Magnetic moments of ErMn2BSi (Cmcm)

The starting structure is that of YRu2SiC (Cmcm), with Y replaced by Er, Ru replaced by Mn, and C replaced by B.

Method
VASP relaxed the atoms and the lattice in PBE, with PBE PAW potentials (B, Si, Mn_pv, Er_3), a 520 eV cutoff, Gaussian smearing of 0.1 eV and 7×7×4 k-points along the computed cell's own vectors. The spins are collinear and spin–orbit coupling is left out, so no moment has an orbital part. An atom's moment is the part within a sphere round it, so the atoms' moments needn't add up to the cell's. In a test, such moments on V to Ni lay typically 0.2 to 0.4 μB from measured ordered moments. In a test, a search of spin orders like the one below ended with antiparallel spins for three in four known antiferromagnets, and with parallel ones for seven in eight ferromagnets.

Computing times, on virtual CPUs of a shared Intel Xeon server
Method | k-points | Work | Runs | Total CPU time
PBE (VASP) | 7×7×4 | 1 cell of 10 atoms, relaxed | 7 | 2.1 h
A total includes any relaxation, mostly from another method's geometry, and further runs for band edges, spin states, other properties or references, whose cells and meshes can differ.

The 4f electrons of Er are frozen in the core, as in Er³⁺, so no computed moment includes theirs. By Hund's rules the free ion has 9 μB, from spin and orbit together, and a crystal's field can lower that. The PBE formation energy is against the pure elements, each relaxed by the same method, and has no fitted corrections. In a test on known compounds, such values lay typically 0.05 eV per atom from measured enthalpies, and over 0.18 in one case of ten. It doesn't show whether the crystal is stable against other compounds.

Results
Net spin moment of the 10-atom cell, without the 4f electrons of Er: PBE gives 4.24 μB
Formation energy: PBE gives −0.412 eV/atom
Volume: PBE gives 13.96 Å³ per atom

In PBE the state given has parallel spins, and no gap or one of under 0.1 eV. Its spins started with sizes of 4 μB on Mn. The crystal was first relaxed from a start with parallel spins, and two other patterns of signs were then tried at that geometry. The first state is the one given. The nearest other had antiparallel spins that cancel, and lay 19 meV per atom of Mn above it. An order that wasn't tried may lie lower. The relaxation kept the symmetry of the atoms and their starting spins. Any distortions of under 0.02 Å were then averaged out.

Structure
The crystal is orthorhombic, Cmcm (No. 63), with a = 3.864 Å, b = 10.436 Å, c = 6.926 Å. These and the sites are of the conventional cell, and the computed one has 10 atoms.

Element | Site | Position | Spin moment in PBE, without the 4f electrons of Er (μB)
B | 4a | 0, 0, 0 | −0.09
Si | 4c | 0, 0.7436, 1/4 | −0.04
Mn | 8f | 0, 0.1774, 0.0724 | 1.14
Er | 4c | 0, 0.4595, 1/4 | −0.08